Monoclinic In3Ga3Al2P2As6 from first principles

This crystal was modelled from In3AlPAs3 (Pmm2; itself made from InAs by substitution) by replacing 50% of the In by Ga in an ordered pattern.

r2SCAN: meta-GGA DFT (VASP), gave the structure
HSE06: hybrid DFT (VASP), at the r2SCAN geometry

Computing times, on virtual CPUs of a shared Intel Xeon server
Method | k-points | One run
r2SCAN (VASP) | 5×5×5 | 4.4 min on 16 CPUs
TM (VASP) | 5×5×5 | 4 min on 8 CPUs
HSE06 (VASP) | 3×3×3 | 17 min on 16 CPUs
One run is the wall time to compute the 16-atom cell from scratch, at fixed geometry with those k-points, plus any analysis of its bands, orbitals and charges, which differs between methods.

The formation energy's elemental references include orthorhombic P.

Property | Method and value
Band gap (eV) | r2SCAN gives 1.10, HSE06 gives 1.44
Formation energy (eV/atom) | r2SCAN gives −0.472
Volume per atom (Å³) | r2SCAN gives 24.09
Harmonic-mean electron mass (m_e) | r2SCAN gives 0.079

In r2SCAN the gap is direct in this ordered cell; the valence edge is mainly As p; the conduction edge is mainly As s, Ga s and In s. Local-orbital LDA in the program GPAW disagrees on the band gap, giving 0.45 eV. PBEsol in the program VASP disagrees on the band gap, giving 0.59 eV. The tight-binding model GFN1-xTB has no result, as it failed a test of convergence.

At 0 K, the machine-learned potential PET-OMat-S finds no imaginary vibration in a supercell of 64 atoms. Its r2SCAN energy of mixing from In3AlPAs3 and Ga3AlPAs3 in the Pmm2 structure is +8 meV/atom.

data_In3Ga3Al2P2As6
_symmetry_space_group_name_H-M 'C2'
_symmetry_Int_Tables_number 5
_cell_length_a 8.18
_cell_length_b 23.009
_cell_length_c 5.777
_cell_angle_alpha 90
_cell_angle_beta 134.83
_cell_angle_gamma 90
loop_
_atom_site_label
_atom_site_fract_x
_atom_site_fract_y
_atom_site_fract_z
Al1 0 0.4396 0
Al2 0 0.9417 0
P1 0.2628 0.4959 0.0308
As1 0.2697 0.7513 0.0158
As2 0.2369 0.3812 0.5054
As3 0.2297 0.1217 0.4771
Ga1 0 0.3142 0.5
In1 0 0.8179 0.5
In2 0 0.5556 0.5
Ga2 0 0.0581 0.5
In3 0 0.6865 0
Ga3 0 0.1863 0